Relaxed structures: In7GaN8

One point defect at a time was put into In7GaN8: In vacancy (site 1 of 7); In vacancy (site 5 of 7). The perfect cell has 48 atoms. Its lattice was held, and the atoms relaxed.

A neutral In vacancy (site 1 of 7) in In7GaN8 (P3m1), 48-atom cell, spin-polarized, relaxed in PBEsol (VASP):
{"group": "P31m", "cell": {"a": 6.052, "c": 22.682}, "sites": [["Ga", "3c", 0, 0.3331, 0.8729], ["In", "1a", 0, 0, 0.2483], ["In", "1a", 0, 0, 0.5023], ["In", "1a", 0, 0, 0.7568], ["In", "2b", "1/3", "2/3", 0.2481], ["In", "2b", "1/3", "2/3", 0.5024], ["In", "2b", "1/3", "2/3", 0.7563], ["In", "2b", "1/3", "2/3", 0.9904], ["In", "3c", 0, 0.3315, 0.1205], ["In", "3c", 0, 0.333, 0.6294], ["In", "3c", 0, 0.3334, 0.3753], ["N", "1a", 0, 0, 0.1534], ["N", "1a", 0, 0, 0.4072], ["N", "1a", 0, 0, 0.6614], ["N", "1a", 0, 0, 0.8882], ["N", "2b", "1/3", "2/3", 0.1534], ["N", "2b", "1/3", "2/3", 0.4072], ["N", "2b", "1/3", "2/3", 0.6611], ["N", "2b", "1/3", "2/3", 0.8952], ["N", "3c", 0, 0.3333, 0.5342], ["N", "3c", 0, 0.3334, 0.2803], ["N", "3c", 0, 0.3344, 0.7873], ["N", "3c", 0, 0.3612, 0.0275]]}

A neutral In vacancy (site 5 of 7) in In7GaN8 (P3m1), 48-atom cell, spin-polarized, relaxed in PBEsol (VASP):
{"group": "P31m", "cell": {"a": 6.052, "c": 22.682}, "sites": [["Ga", "3c", 0, 0.3334, 0.8738], ["In", "1a", 0, 0, 0.2483], ["In", "1a", 0, 0, 0.7576], ["In", "1a", 0, 0, 0.9931], ["In", "2b", "1/3", "2/3", 0.2465], ["In", "2b", "1/3", "2/3", 0.4998], ["In", "2b", "1/3", "2/3", 0.7575], ["In", "2b", "1/3", "2/3", 0.9934], ["In", "3c", 0, 0.3318, 0.63], ["In", "3c", 0, 0.3324, 0.1203], ["In", "3c", 0, 0.337, 0.3741], ["N", "1a", 0, 0, 0.1527], ["N", "1a", 0, 0, 0.3949], ["N", "1a", 0, 0, 0.6626], ["N", "1a", 0, 0, 0.8972], ["N", "2b", "1/3", "2/3", 0.1515], ["N", "2b", "1/3", "2/3", 0.4057], ["N", "2b", "1/3", "2/3", 0.6628], ["N", "2b", "1/3", "2/3", 0.8973], ["N", "3c", 0, 0.3331, 0.0251], ["N", "3c", 0, 0.3334, 0.7888], ["N", "3c", 0, 0.3356, 0.2784], ["N", "3c", 0, 0.3624, 0.537]]}
